Relaxed structures: CaBaHf2O6

In CaBaHf2O6, a fraction x of the Hf atoms was replaced by Zr. Every composition used one cell of 10 atoms with 2 of these sites, and the atoms and the lattice relaxed.

CaBaHfZrO6 (Pm), unstable to distortion according to a learned potential, relaxed in PBEsol (VASP):
{"group": "Pm", "cell": {"a": 5.813, "b": 4.11, "c": 5.819, "beta": 91.43}, "sites": [["Ba", "1a", 0.5092, 0, 0.4886], ["Ca", "1a", 0.9546, 0, 0.0469], ["Hf", "1b", 0.4986, 0.5, 0.991], ["O", "1a", 0.0109, 0, 0.4575], ["O", "1a", 0.5389, 0, 0.9889], ["O", "1b", 0.2182, 0.5, 0.1892], ["O", "1b", 0.3131, 0.5, 0.6897], ["O", "1b", 0.7311, 0.5, 0.2667], ["O", "1b", 0.8085, 0.5, 0.7858], ["Zr", "1b", 0.009, 0.5, 0.5037]]}

CaBaZr2O6 (Amm2), unstable to distortion according to a learned potential, relaxed in r2SCAN (VASP):
{"group": "Amm2", "cell": {"a": 4.143, "b": 8.188, "c": 8.437}, "sites": [["Ba", "2a", 0, 0, 0.5101], ["Ca", "2a", 0, 0, 0.9521], ["O", "2b", 0.5, 0, 0.3125], ["O", "2b", 0.5, 0, 0.7335], ["O", "4d", 0, 0.2354, 0.7761], ["O", "4e", 0.5, 0.2031, 0.014], ["Zr", "4e", 0.5, 0.2435, 0.2518]]}

CaBaZr2O6 (Amm2), unstable to distortion according to a learned potential, relaxed in PBEsol (VASP):
{"group": "Amm2", "cell": {"a": 4.123, "b": 8.139, "c": 8.383}, "sites": [["Ba", "2a", 0, 0, 0.5103], ["Ca", "2a", 0, 0, 0.9511], ["O", "2b", 0.5, 0, 0.3158], ["O", "2b", 0.5, 0, 0.7304], ["O", "4d", 0, 0.2347, 0.7771], ["O", "4e", 0.5, 0.2005, 0.0134], ["Zr", "4e", 0.5, 0.2433, 0.2516]]}
